CoNi2Al2 (I4/mmm)

The starting structure is that of Al (Fm-3m), with 2/5 of the Al replaced by Ni and 1/5 of the Al replaced by Co in one ordered arrangement.

Method
We optimised the atoms and lattice with plane-wave PBE in VASP, keeping the symmetry. For comparison we relaxed it with the machine-learned potential MACE-MPA-0.

Computing times, on virtual CPUs of a shared server
Method | k-points | One run
PBE (VASP) | 12×12×12 | 2.6 min on 1 CPU
r2SCAN (VASP) | 12×12×12 | 7.7 min on 2 CPUs
MACE-MPA-0 | n/a | under 1 s on 1 CPU
One run is the wall time to compute the 5-atom cell from scratch, at fixed geometry with those k-points, plus any analysis of its bands, orbitals and charges, which differs between methods.

The properties listed below are for a state with no moment on Co or Ni. The plasma energy is the unscreened one, from the bands' slopes on the Fermi surface, which was sampled on a fine grid of its own, and not on the k-mesh. It is not the plasmon's energy, which is shifted by transitions between bands. Among metals that have been measured, Drude fits to optical data mostly come within 10% of such values for simple and noble metals. They are up to about 40% lower for transition metals and their compounds, and lower still for strongly correlated ones. The mean over directions is a root mean square. The product ρλ of resistivity and mean free path follows from the Fermi surface alone, which was sampled on a fine grid of its own, and not on the k-mesh. It assumes one mean free path λ for all electrons, and gives neither ρ nor λ by itself. The smaller it is, the less resistivity a thin film's or wire's surfaces add. As a guide to real films it is rough: among metals that have been measured, fits to resistivity against thickness match it for some, and are larger for most, at times tenfold. The mean over directions is a harmonic one.

Structure
The crystal is tetragonal, I4/mmm (No. 139), with a = 2.830 Å, c = 14.536 Å. Its sites are Al 4e (0, 0, 0.1007); Co 2b (0, 0, 1/2); Ni 4e (0, 0, 0.3027).

Stability
At 0 K, MACE-MPA-0 finds no imaginary vibration in a supercell of 80 atoms.

Properties
Method | Formation energy (eV/atom) | Volume per atom (Å³) | Drude plasma energy (mean over directions), in eV | Resistivity times mean free path, ρλ (mean over directions), in 10⁻¹⁶ Ω m²
PBE | −0.513 | 11.64 | 4.43 | 11.32
MACE-MPA-0 | −0.493 | 11.59 | n/a | n/a

It has no band gap in PBE, and the states at the Fermi level are mainly Ni d and Co d. The force field EAM has no result, as it relaxes the parent to another structure.